Relaxed structures: FeSn2

The amount of Ti in FeSn2 was varied, by putting it in place of one Fe atom in cells of 24 and 12 atoms. In each cell the atoms and the lattice relaxed.

FeSn2 (I4/mcm), spin-polarized, not the ground state, relaxed in optPBE-vdW (VASP):
{"group": "I4/mcm", "cell": {"a": 6.604, "c": 5.36}, "sites": [["Fe", "4a", 0, 0, 0.25], ["Sn", "8h", 0.1624, 0.3376, 0.5]]}

Ti substituting for Fe in FeSn2 (I4/mcm), 12.5% Ti, spin-polarized, not the ground state, relaxed in PBEsol (our DFT code):
{"group": "I422", "cell": {"a": 9.193, "c": 10.534}, "sites": [["Fe", "2a", 0, 0, 0], ["Fe", "4c", 0, 0.5, 0], ["Fe", "4d", 0, 0.5, 0.25], ["Fe", "4e", 0, 0, 0.2498], ["Sn", "16k", 0.0874, 0.2487, 0.8743], ["Sn", "16k", 0.0883, 0.2559, 0.3719], ["Ti", "2b", 0, 0, 0.5]]}

Ti substituting for Fe in FeSn2 (I4/mcm), 12.5% Ti, spin-polarized, not the ground state, relaxed in optPBE-vdW (VASP):
{"group": "I422", "cell": {"a": 9.431, "c": 10.746}, "sites": [["Fe", "2a", 0, 0, 0], ["Fe", "4c", 0, 0.5, 0], ["Fe", "4d", 0, 0.5, 0.25], ["Fe", "4e", 0, 0, 0.249], ["Sn", "16k", 0.0881, 0.2487, 0.8746], ["Sn", "16k", 0.0883, 0.2558, 0.3721], ["Ti", "2b", 0, 0, 0.5]]}

Ti substituting for Fe in FeSn2 (I4/mcm), 12.5% Ti, spin-polarized, not the ground state, relaxed in r2SCAN (our DFT code) (doubtful):
{"group": "I422", "cell": {"a": 9.451, "c": 10.612}, "sites": [["Fe", "2a", 0, 0, 0], ["Fe", "4c", 0, 0.5, 0], ["Fe", "4d", 0, 0.5, 0.25], ["Fe", "4e", 0, 0, 0.2449], ["Sn", "16k", 0.0883, 0.25, 0.8752], ["Sn", "16k", 0.089, 0.2552, 0.3727], ["Ti", "2b", 0, 0, 0.5]]}

Ti substituting for Fe in FeSn2 (I4/mcm), 25% Ti, spin-polarized, not the ground state, relaxed in PBEsol (our DFT code):
{"group": "P422", "cell": {"a": 6.558, "c": 5.282}, "sites": [["Fe", "1b", 0, 0, 0.5], ["Fe", "1c", 0.5, 0.5, 0], ["Fe", "1d", 0.5, 0.5, 0.5], ["Sn", "8p", 0.1664, 0.3433, 0.2569], ["Ti", "1a", 0, 0, 0]]}

Ti substituting for Fe in FeSn2 (I4/mcm), 25% Ti, spin-polarized, not the ground state, relaxed in optPBE-vdW (VASP):
{"group": "P422", "cell": {"a": 6.717, "c": 5.395}, "sites": [["Fe", "1b", 0, 0, 0.5], ["Fe", "1c", 0.5, 0.5, 0], ["Fe", "1d", 0.5, 0.5, 0.5], ["Sn", "8p", 0.1662, 0.3434, 0.2563], ["Ti", "1a", 0, 0, 0]]}

Ti substituting for Fe in FeSn2 (I4/mcm), 25% Ti, spin-polarized, not the ground state, relaxed in r2SCAN (our DFT code) (doubtful):
{"group": "P422", "cell": {"a": 6.708, "c": 5.35}, "sites": [["Fe", "1b", 0, 0, 0.5], ["Fe", "1c", 0.5, 0.5, 0], ["Fe", "1d", 0.5, 0.5, 0.5], ["Sn", "8p", 0.1662, 0.3442, 0.2547], ["Ti", "1a", 0, 0, 0]]}
